Relaxed structures: Mg2ZnO3

Shear strain was applied to Mg2ZnO3 between [010] and [100]. The strain is the decrease of the right angle between them, in hundredths of a radian. Indices refer to the conventional cell of the ordered crystal (Immm). On the cubic axes of the simpler crystal in which Mg and Zn aren't told apart, [010] is of the type <100> and [100] is of the type <110>. Only the atoms relaxed in the strained cells.

Mg2ZnO3 (Immm), relaxed in r2SCAN (VASP):
{"group": "Immm", "cell": {"a": 2.989, "b": 4.221, "c": 8.958}, "sites": [["Mg", "4i", 0, 0, 0.1658], ["O", "2b", 0, 0.5, 0.5], ["O", "4j", 0, 0.5, 0.1712], ["Zn", "2c", 0, 0, 0.5]]}

Mg2ZnO3 (Immm), relaxed in LDA (GPAW):
{"group": "Immm", "cell": {"a": 2.958, "b": 4.175, "c": 8.85}, "sites": [["Mg", "4i", 0, 0, 0.1655], ["O", "2b", 0, 0.5, 0.5], ["O", "4j", 0, 0.5, 0.1698], ["Zn", "2c", 0, 0, 0.5]]}

Mg2ZnO3 (Immm), +1.2% shear strain between [010] and [100], relaxed in r2SCAN (VASP):
{"group": "C2/m", "cell": {"a": 5.143, "b": 8.958, "c": 2.989, "beta": 124.85}, "sites": [["Mg", "4g", 0, 0.1658, 0], ["O", "2c", 0, 0, 0.5], ["O", "4h", 0, 0.3288, 0.5], ["Zn", "2b", 0, 0.5, 0]]}

Mg2ZnO3 (Immm), +1.2% shear strain between [010] and [100], relaxed in PBEsol (VASP):
{"group": "C2/m", "cell": {"a": 5.153, "b": 8.97, "c": 2.996, "beta": 124.86}, "sites": [["Mg", "4g", 0, 0.1655, 0], ["O", "2c", 0, 0, 0.5], ["O", "4h", 0, 0.3292, 0.5], ["Zn", "2b", 0, 0.5, 0]]}

Mg2ZnO3 (Immm), +1.2% shear strain between [010] and [100], relaxed in LDA (GPAW):
{"group": "C2/m", "cell": {"a": 5.088, "b": 8.85, "c": 2.959, "beta": 124.86}, "sites": [["Mg", "4g", 0, 0.1655, 0], ["O", "2c", 0, 0, 0.5], ["O", "4h", 0, 0.3302, 0.5], ["Zn", "2b", 0, 0.5, 0]]}

Mg2ZnO3 (Immm), +2.4% shear strain between [010] and [100], relaxed in r2SCAN (VASP):
{"group": "C2/m", "cell": {"a": 5.113, "b": 8.958, "c": 2.989, "beta": 124.39}, "sites": [["Mg", "4g", 0, 0.1658, 0], ["O", "2c", 0, 0, 0.5], ["O", "4h", 0, 0.3288, 0.5], ["Zn", "2b", 0, 0.5, 0]]}

Mg2ZnO3 (Immm), +2.4% shear strain between [010] and [100], relaxed in PBEsol (VASP):
{"group": "C2/m", "cell": {"a": 5.124, "b": 8.97, "c": 2.997, "beta": 124.4}, "sites": [["Mg", "4g", 0, 0.1655, 0], ["O", "2c", 0, 0, 0.5], ["O", "4h", 0, 0.3293, 0.5], ["Zn", "2b", 0, 0.5, 0]]}

Mg2ZnO3 (Immm), +2.4% shear strain between [010] and [100], relaxed in LDA (SIESTA):
{"group": "C2/m", "cell": {"a": 5.079, "b": 8.879, "c": 2.97, "beta": 124.39}, "sites": [["Mg", "4g", 0, 0.1654, 0], ["O", "2c", 0, 0, 0.5], ["O", "4h", 0, 0.3305, 0.5], ["Zn", "2b", 0, 0.5, 0]]}

Mg2ZnO3 (Immm), +3.6% shear strain between [010] and [100], relaxed in r2SCAN (VASP):
{"group": "C2/m", "cell": {"a": 5.084, "b": 8.958, "c": 2.99, "beta": 123.93}, "sites": [["Mg", "4g", 0, 0.1658, 0], ["O", "2c", 0, 0, 0.5], ["O", "4h", 0, 0.3288, 0.5], ["Zn", "2b", 0, 0.5, 0]]}

Mg2ZnO3 (Immm), +3.6% shear strain between [010] and [100], relaxed in PBEsol (VASP):
{"group": "C2/m", "cell": {"a": 5.095, "b": 8.97, "c": 2.997, "beta": 123.94}, "sites": [["Mg", "4g", 0, 0.1655, 0], ["O", "2c", 0, 0, 0.5], ["O", "4h", 0, 0.3293, 0.5], ["Zn", "2b", 0, 0.5, 0]]}

Mg2ZnO3 (Immm), +3.6% shear strain between [010] and [100], relaxed in LDA (GPAW):
{"group": "C2/m", "cell": {"a": 5.03, "b": 8.85, "c": 2.959, "beta": 123.94}, "sites": [["Mg", "4g", 0, 0.1655, 0], ["O", "2c", 0, 0, 0.5], ["O", "4h", 0, 0.3302, 0.5], ["Zn", "2b", 0, 0.5, 0]]}
